Relaxed structures: Hf4ZnN2S

In Hf4ZnN2S, every N atom was replaced by C or O. Each began in the structure of Hf4ZnN2S, and the atoms and the lattice relaxed within its symmetry.

Hf4ZnC2S (P-6m2), relaxed in PBEsol:
{"group": "P-6m2", "cell": {"a": 3.292, "c": 13.001}, "sites": [["C", "2h", "1/3", "2/3", 0.2667], ["Hf", "2g", 0, 0, 0.1729], ["Hf", "2i", "2/3", "1/3", 0.3619], ["S", "1b", 0, 0, 0.5], ["Zn", "1e", "2/3", "1/3", 0]]}

Hf4ZnO2S (P-6m2), unstable to distortion according to a learned potential, relaxed in PBEsol:
{"group": "P-6m2", "cell": {"a": 3.131, "c": 13.662}, "sites": [["Hf", "2g", 0, 0, 0.1615], ["Hf", "2i", "2/3", "1/3", 0.368], ["O", "2h", "1/3", "2/3", 0.2638], ["S", "1b", 0, 0, 0.5], ["Zn", "1e", "2/3", "1/3", 0]]}

Hf4ZnC2S (P-6m2), held on the lattice of Hf4ZnN2S, relaxed in r2SCAN:
{"group": "P-6m2", "cell": {"a": 3.271, "c": 12.844}, "sites": [["C", "2h", "1/3", "2/3", 0.2653], ["Hf", "2g", 0, 0, 0.1694], ["Hf", "2i", "2/3", "1/3", 0.3606], ["S", "1b", 0, 0, 0.5], ["Zn", "1e", "2/3", "1/3", 0]]}

Hf4ZnC2S (P-6m2), held on the lattice of Hf4ZnN2S, relaxed in PBEsol:
{"group": "P-6m2", "cell": {"a": 3.248, "c": 12.767}, "sites": [["C", "2h", "1/3", "2/3", 0.2646], ["Hf", "2g", 0, 0, 0.1694], ["Hf", "2i", "2/3", "1/3", 0.3616], ["S", "1b", 0, 0, 0.5], ["Zn", "1e", "2/3", "1/3", 0]]}
